Relaxed structures: In2Ga2S3Se

Biaxial strain was applied to In2Ga2S3Se in the (0001) plane. Positive strain is tensile. The atoms and the rest of the lattice relaxed, so that the only stress is the imposed one.

In2Ga2S3Se (P3m1), relaxed in PBE+D3(BJ) (VASP):
{"group": "P3m1", "cell": {"a": 3.765, "c": 15.996}, "sites": [["Ga", "1a", 0, 0, 0.6759], ["Ga", "1a", 0, 0, 0.8293], ["In", "1c", "2/3", "1/3", 0.1577], ["In", "1c", "2/3", "1/3", 0.3316], ["S", "1a", 0, 0, 0.0794], ["S", "1c", "2/3", "1/3", 0.6129], ["S", "1c", "2/3", "1/3", 0.8919], ["Se", "1a", 0, 0, 0.4213]]}

In2Ga2S3Se (P3m1), +0.5% biaxial strain in the (0001) plane, relaxed in PBE+D3(BJ) (VASP):
{"group": "P3m1", "cell": {"a": 3.784, "c": 15.949}, "sites": [["Ga", "1a", 0, 0, 0.6757], ["Ga", "1a", 0, 0, 0.8296], ["In", "1c", "2/3", "1/3", 0.1573], ["In", "1c", "2/3", "1/3", 0.3319], ["S", "1a", 0, 0, 0.0795], ["S", "1c", "2/3", "1/3", 0.6131], ["S", "1c", "2/3", "1/3", 0.8918], ["Se", "1a", 0, 0, 0.4211]]}

In2Ga2S3Se (P3m1), +1% biaxial strain in the (0001) plane, relaxed in PBE+D3(BJ) (VASP):
{"group": "P3m1", "cell": {"a": 3.803, "c": 15.903}, "sites": [["Ga", "1a", 0, 0, 0.6755], ["Ga", "1a", 0, 0, 0.8299], ["In", "1c", "2/3", "1/3", 0.157], ["In", "1c", "2/3", "1/3", 0.3321], ["S", "1a", 0, 0, 0.0796], ["S", "1c", "2/3", "1/3", 0.6133], ["S", "1c", "2/3", "1/3", 0.8916], ["Se", "1a", 0, 0, 0.4209]]}

In2Ga2S3Se (P3m1), +1.5% biaxial strain in the (0001) plane, relaxed in PBE+D3(BJ) (VASP):
{"group": "P3m1", "cell": {"a": 3.821, "c": 15.854}, "sites": [["Ga", "1a", 0, 0, 0.6753], ["Ga", "1a", 0, 0, 0.8302], ["In", "1c", "2/3", "1/3", 0.1566], ["In", "1c", "2/3", "1/3", 0.3323], ["S", "1a", 0, 0, 0.0797], ["S", "1c", "2/3", "1/3", 0.6135], ["S", "1c", "2/3", "1/3", 0.8915], ["Se", "1a", 0, 0, 0.4208]]}

In2Ga2S3Se (P3m1), +1.5% biaxial strain in the (0001) plane, other dimensions held, relaxed in PBE+D3(BJ) (VASP):
{"group": "P3m1", "cell": {"a": 3.821, "c": 15.992}, "sites": [["Ga", "1a", 0, 0, 0.6758], ["Ga", "1a", 0, 0, 0.8296], ["In", "1c", "2/3", "1/3", 0.1573], ["In", "1c", "2/3", "1/3", 0.3318], ["S", "1a", 0, 0, 0.0809], ["S", "1c", "2/3", "1/3", 0.6144], ["S", "1c", "2/3", "1/3", 0.8906], ["Se", "1a", 0, 0, 0.4196]]}
